Relaxed structures: WSi2

One point defect at a time was put into strained WSi2: Si vacancy; Si-on-W antisite. The perfect cell has 27 atoms. Its lattice was held, and the atoms relaxed.

WSi2 (I4/mmm), under -3.6% of biaxial strain in the (001) plane, relaxed in PBEsol (GPAW):
{"group": "I4/mmm", "cell": {"a": 3.089, "c": 7.954}, "sites": [["Si", "4e", 0, 0, 0.3335], ["W", "2a", 0, 0, 0]]}

A neutral Si vacancy in WSi2 (I4/mmm), under -3.6% of biaxial strain in the (001) plane, 27-atom cell, relaxed in PBEsol (GPAW):
{"group": "I4mm", "cell": {"a": 9.266, "c": 7.954}, "sites": [["Si", "2a", 0, 0, 0.9855], ["Si", "8c", 0.1564, 0.1564, 0.5054], ["Si", "8c", 0.1677, 0.1677, 0.1623], ["Si", "8d", 0, 0.327, 0.6678], ["Si", "8d", 0, 0.3344, 0.0016], ["W", "2a", 0, 0, 0.3183], ["W", "8c", 0.1708, 0.1708, 0.8375], ["W", "8d", 0, 0.3342, 0.3326]]}

A neutral Si-on-W antisite in WSi2 (I4/mmm), under -3.6% of biaxial strain in the (001) plane, 27-atom cell, relaxed in PBEsol (GPAW):
{"group": "I4/mmm", "cell": {"a": 9.266, "c": 7.954}, "sites": [["Si", "2a", 0, 0, 0], ["Si", "4e", 0, 0, 0.3337], ["Si", "16m", 0.1679, 0.1679, 0.1684], ["Si", "16n", 0, 0.333, 0.3325], ["W", "8h", 0.1673, 0.1673, 0.5], ["W", "8i", 0, 0.3336, 0]]}
